Relaxed structures: HfVTiN3

The Ti and Hf atoms of HfVTiN3 were arranged in different patterns on the sites that they share. All patterns used one cell of 12 atoms with 4 of these sites, and the atoms and the lattice relaxed.

HfVTiN3 (P-3m1), P-3m1 order with 0% unlike pairs, relaxed in PBEsol (Quantum ESPRESSO):
{"group": "P-3m1", "cell": {"a": 3.031, "c": 14.658}, "sites": [["Hf", "2d", "1/3", "2/3", 0.5923], ["N", "1a", 0, 0, 0], ["N", "1b", 0, 0, 0.5], ["N", "2d", "1/3", "2/3", 0.3178], ["N", "2d", "1/3", "2/3", 0.8381], ["Ti", "2d", "1/3", "2/3", 0.084], ["V", "2c", 0, 0, 0.2379]]}
